Relaxed structures: PdV2S2Se4

Sheets with different numbers of layers were taken from layered PdV2S2Se4, stacked as in the bulk. Each sheet stands free in vacuum, and its atoms and in-plane lattice relaxed.

PdV2S2Se4 (C2/m), relaxed in r2SCAN+rVV10:
{"group": "C2/m", "cell": {"a": 12.193, "b": 3.16, "c": 9.885, "beta": 114.33}, "sites": [["Pd", "2a", 0, 0, 0], ["S", "4i", 0.2078, 0, 0.1319], ["Se", "4i", 0.0039, 0, 0.2496], ["Se", "4i", 0.1659, 0.5, 0.5486], ["V", "4i", 0.1728, 0.5, 0.2866]]}

A sheet of PdV2S2Se4 (C2/m), 1 layer, relaxed in r2SCAN+rVV10:
9
Lattice="9.3266 -0.0197 0 -0.5315 3.1231 0 0 0 16.4341" pbc="T T F"
S 1.567 0.267 6.521
Se 6.838 2.77 6.785
Se 4.382 0.746 6.919
V 2.414 2.018 7.855
Pd 0 0 8.217
V 6.381 1.086 8.579
Se 4.413 2.358 9.515
Se 1.957 0.333 9.649
S 7.228 2.837 9.913

A sheet of PdV2S2Se4 (C2/m), 1 layer, relaxed in rVV10:
9
Lattice="9.4736 -0.0107 0 -0.5368 3.1544 0 0 0 16.4341" pbc="T T F"
S 1.595 0.271 6.491
Se 6.946 2.805 6.75
Se 4.451 0.757 6.882
V 2.445 2.039 7.849
Pd 0 0 8.217
V 6.492 1.105 8.586
Se 4.486 2.386 9.552
Se 1.991 0.339 9.685
S 7.342 2.872 9.943

A sheet of PdV2S2Se4 (C2/m), 2 layers, relaxed in r2SCAN+rVV10:
18
Lattice="9.3429 -0.0174 0 -0.5316 3.1242 0 0 0 22.4287" pbc="T T F"
S 1.556 0.265 6.542
Se 6.848 2.773 6.796
Se 4.381 0.746 6.935
V 2.41 2.018 7.867
Pd 8.802 3.105 8.237
V 6.385 1.087 8.584
Se 4.415 2.359 9.52
Se 1.952 0.332 9.661
S 7.226 2.837 9.926
S -0.004 1.607 12.503
Se 5.802 0.987 12.768
Se 2.807 2.085 12.908
V 1.369 0.233 13.844
Pd 7.763 1.321 14.191
V 4.811 2.426 14.562
Se 3.372 0.574 15.494
Se 0.374 1.671 15.633
S 6.198 1.055 15.887

A sheet of PdV2S2Se4 (C2/m), 2 layers, relaxed in rVV10:
18
Lattice="9.4955 -0.0079 0 -0.5371 3.1561 0 0 0 22.4287" pbc="T T F"
S 1.588 0.27 6.485
Se 6.962 2.809 6.733
Se 4.456 0.758 6.873
V 2.446 2.04 7.834
Pd 8.952 3.147 8.209
V 6.504 1.107 8.564
Se 4.496 2.389 9.531
Se 1.988 0.338 9.667
S 7.35 2.874 9.928
S -0.005 1.623 12.501
Se 5.894 1.003 12.761
Se 2.849 2.109 12.898
V 1.378 0.234 13.865
Pd 7.888 1.342 14.22
V 4.899 2.457 14.595
Se 3.426 0.583 15.556
Se 0.382 1.689 15.696
S 6.294 1.071 15.944
